Relaxed structures: Mg2Cd2ZnHgTe6

The amount of In in Mg2Cd2ZnHgTe6 was varied, by putting it in place of one Cd atom (site 2 of 2) in cells of 36 and 24 atoms. In each cell the atoms and the lattice relaxed.

Mg2Cd2ZnHgTe6 (C2), relaxed in r2SCAN:
{"group": "C2", "cell": {"a": 6.459, "b": 19.322, "c": 6.461, "beta": 90.07}, "sites": [["Cd", "2a", 0, 0.6666, 0], ["Cd", "2b", 0, 0.1641, 0.5], ["Hg", "2b", 0, 0.4989, 0.5], ["Mg", "2a", 0, 0.3347, 0], ["Mg", "2b", 0, 0.8362, 0.5], ["Te", "4c", 0.2378, 0.9187, 0.7634], ["Te", "4c", 0.2391, 0.0791, 0.2367], ["Te", "4c", 0.2494, 0.2524, 0.7462], ["Zn", "2a", 0, 0.9992, 0]]}

Mg2Cd2ZnHgTe6 (C2), relaxed in r2SCAN+rVV10:
{"group": "C2", "cell": {"a": 6.422, "b": 19.221, "c": 6.424, "beta": 90.08}, "sites": [["Cd", "2a", 0, 0.6665, 0], ["Cd", "2b", 0, 0.1639, 0.5], ["Hg", "2b", 0, 0.4989, 0.5], ["Mg", "2a", 0, 0.3346, 0], ["Mg", "2b", 0, 0.8363, 0.5], ["Te", "4c", 0.2378, 0.9189, 0.7636], ["Te", "4c", 0.2393, 0.079, 0.2368], ["Te", "4c", 0.2494, 0.2523, 0.746], ["Zn", "2a", 0, 0.9993, 0]]}

In substituting for Cd (site 2 of 2) in Mg2Cd2ZnHgTe6 (C2), 16.7% In, relaxed in r2SCAN:
36
Lattice="0.0062 -9.2038 0 -6.875 2.3056 -9.6537 6.875 -2.3056 -9.6537" pbc="T T T"
Te -0.009 -6.884 -14.426
Te 0.041 -2.318 -14.416
Mg 4.585 -4.605 -12.85
Mg -0.003 -9.183 -12.829
Mg 4.588 -9.207 -12.814
Mg -4.57 -4.619 -12.829
Mg -0.003 -4.62 -12.793
Mg -4.577 0.022 -12.793
Te 2.29 -9.066 -11.23
Te 2.305 -4.745 -11.226
Te -2.293 -4.458 -11.222
Te -2.286 -0.141 -11.222
Zn -6.843 -6.897 -9.664
Hg -2.286 -6.901 -9.708
Zn 2.27 -6.905 -9.664
Hg -6.805 -2.294 -9.728
Zn -2.29 -2.299 -9.657
Hg 2.226 -2.305 -9.728
Te 4.49 -6.944 -8.15
Te 4.681 -2.266 -8.15
Te -4.689 -6.883 -8.118
Te 0.116 -6.92 -8.118
Te -4.452 -2.316 -8.108
Te -0.127 -2.283 -8.108
Cd -0.018 -4.607 -6.51
In 4.585 -4.605 -6.478
Cd -4.561 0.009 -6.51
Cd -0.005 -9.198 -6.43
Cd 4.588 -9.207 -6.441
Cd -4.568 -4.605 -6.43
Te 2.311 -9.224 -4.772
Te -2.258 -4.618 -4.77
Te 2.255 -4.587 -4.763
Te -2.321 0.019 -4.77
Te 0.012 -7.042 -1.576
Te -0.009 -2.16 -1.572

In substituting for Cd (site 2 of 2) in Mg2Cd2ZnHgTe6 (C2), 16.7% In, relaxed in LDA:
36
Lattice="0.0053 -9.0201 0 -6.7342 2.259 -9.4822 6.7342 -2.259 -9.4822" pbc="T T T"
Te -0.002 -6.744 -14.19
Te 0.047 -2.273 -14.175
Mg -0.005 -8.999 -12.606
Mg 4.494 -9.023 -12.588
Mg -4.476 -4.529 -12.606
Mg -0.002 -4.528 -12.563
Mg 4.491 -4.513 -12.632
Mg -4.484 0.021 -12.563
Te 2.24 -8.891 -11.013
Te 2.262 -4.648 -11.007
Te -2.248 -4.37 -11.002
Te -2.238 -0.137 -11.002
Zn -6.702 -6.757 -9.484
Hg -2.24 -6.764 -9.53
Zn 2.221 -6.77 -9.484
Zn -2.243 -2.254 -9.471
Hg 2.193 -2.261 -9.54
Hg -6.679 -2.247 -9.54
Te 0.104 -6.783 -7.973
Te 4.399 -6.819 -8.01
Te -4.585 -6.745 -7.973
Te -4.369 -2.269 -7.963
Te -0.116 -2.238 -7.963
Te 4.583 -2.206 -8.01
Cd -0.014 -4.516 -6.401
In 4.491 -4.513 -6.372
Cd -4.472 0.008 -6.401
Cd -0.007 -9.015 -6.327
Cd 4.494 -9.023 -6.324
Cd -4.473 -4.512 -6.327
Te 2.256 -9.043 -4.708
Te -2.213 -4.528 -4.71
Te 2.201 -4.494 -4.692
Te -2.273 0.021 -4.71
Te 0.013 -6.895 -1.53
Te -0.014 -2.119 -1.525

In substituting for Cd (site 2 of 2) in Mg2Cd2ZnHgTe6 (C2), 16.7% In, relaxed in r2SCAN+rVV10:
36
Lattice="0.0063 -9.156 0 -6.8347 2.2938 -9.5983 6.8347 -2.2938 -9.5983" pbc="T T T"
Te -0.008 -6.847 -14.343
Te 0.041 -2.306 -14.337
Mg -0.006 -9.137 -12.758
Mg -4.54 -4.594 -12.758
Mg 4.559 -4.581 -12.779
Mg 4.562 -9.159 -12.738
Mg -0.001 -4.594 -12.718
Mg -4.551 0.019 -12.718
Te 2.274 -9.021 -11.163
Te 2.293 -4.72 -11.157
Te -2.279 -4.434 -11.152
Te -2.273 -0.141 -11.152
Hg -2.273 -6.865 -9.652
Hg -6.767 -2.282 -9.67
Hg 2.215 -2.293 -9.67
Zn -6.802 -6.859 -9.608
Zn 2.256 -6.872 -9.608
Zn -2.276 -2.287 -9.597
Te 0.114 -6.887 -8.072
Te 4.465 -6.912 -8.107
Te -4.66 -6.844 -8.072
Te -4.428 -2.306 -8.061
Te -0.124 -2.269 -8.061
Te 4.652 -2.251 -8.107
Cd -0.015 -4.584 -6.479
Cd -4.537 0.01 -6.479
Cd 4.562 -9.159 -6.405
Cd -0.007 -9.149 -6.391
Cd -4.539 -4.582 -6.391
In 4.559 -4.581 -6.447
Te 2.297 -9.178 -4.745
Te -2.24 -4.596 -4.744
Te 2.242 -4.562 -4.738
Te -2.312 0.021 -4.744
Te 0.015 -7.003 -1.565
Te -0.011 -2.148 -1.558

In substituting for Cd (site 2 of 2) in Mg2Cd2ZnHgTe6 (C2), 25% In, relaxed in r2SCAN:
24
Lattice="9.1875 -0.0114 -0.0148 -0.0114 9.1808 -0.0045 -2.3097 -2.2971 9.7068" pbc="T T T"
Zn 4.6 4.583 0.031
Te 2.182 0.028 1.509
Te 6.998 -0.009 1.491
Te 2.393 4.552 1.519
Te 6.83 4.584 1.508
Cd 2.264 6.882 3.083
Cd 2.281 2.29 3.237
Cd 6.884 2.284 3.161
In 6.862 6.884 3.334
Te -0.032 2.309 4.889
Te 4.608 2.275 4.874
Te 0.133 6.861 4.958
Te 4.403 6.886 4.954
Mg 0.016 0.02 6.501
Mg 4.55 0.018 6.526
Mg 4.543 4.554 6.514
Mg 0.006 4.56 6.551
Te 6.887 -0.16 8.054
Te 2.276 0.156 8.138
Te 6.865 4.709 8.086
Te 2.283 4.437 8.162
Hg 2.27 -2.281 9.629
Hg -2.286 2.272 9.592
Zn 6.884 -2.301 9.658

In substituting for Cd (site 2 of 2) in Mg2Cd2ZnHgTe6 (C2), 25% In, relaxed in LDA:
24
Lattice="9.0094 -0.0082 -0.0069 -0.0083 9.0135 -0.0046 -2.2576 -2.2561 9.5027" pbc="T T T"
Zn 4.499 4.498 0.027
Te 2.14 0.027 1.499
Te 6.853 0.015 1.473
Te 2.353 4.471 1.502
Te 6.685 4.453 1.469
Cd 2.24 6.757 3.032
Cd 6.751 2.236 3.135
Cd 2.241 2.25 3.166
In 6.753 6.74 3.185
Te 4.513 2.233 4.77
Te -0.023 2.276 4.778
Te 0.105 6.739 4.82
Te 4.385 6.771 4.807
Mg 0.002 0.022 6.364
Mg 4.481 0.018 6.4
Mg 0 4.485 6.42
Mg 4.474 4.481 6.369
Te 6.756 -0.154 7.935
Te 2.232 0.146 7.973
Te 2.25 4.356 7.993
Te 6.732 4.643 7.95
Hg -2.219 2.25 9.405
Hg 2.209 6.765 9.434
Zn -2.247 -2.247 9.5

In substituting for Cd (site 2 of 2) in Mg2Cd2ZnHgTe6 (C2), 25% In, relaxed in r2SCAN+rVV10:
24
Lattice="9.1389 -0.0176 -0.0217 -0.0176 9.1248 -0.0016 -2.3032 -2.2785 9.6464" pbc="T T T"
Zn 4.583 4.558 0.047
Te 2.17 0.037 1.492
Te 6.967 -0.029 1.49
Te 2.373 4.511 1.498
Te 6.806 4.573 1.504
Cd 2.23 6.835 3.03
Cd 6.848 2.269 3.126
Cd 2.26 2.276 3.223
In 6.808 6.839 3.342
Te 4.585 2.261 4.832
Te -0.04 2.298 4.862
Te 0.134 6.825 4.923
Te 4.342 6.845 4.913
Mg 0.018 0.023 6.468
Mg 4.515 0.019 6.478
Mg 0 4.537 6.513
Mg 4.506 4.525 6.465
Te 6.841 -0.177 7.991
Te 6.817 4.684 8.025
Te 2.267 0.163 8.099
Te 2.264 4.408 8.115
Hg 6.853 2.239 9.49
Hg 2.258 -2.269 9.57
Zn 6.822 6.83 9.596
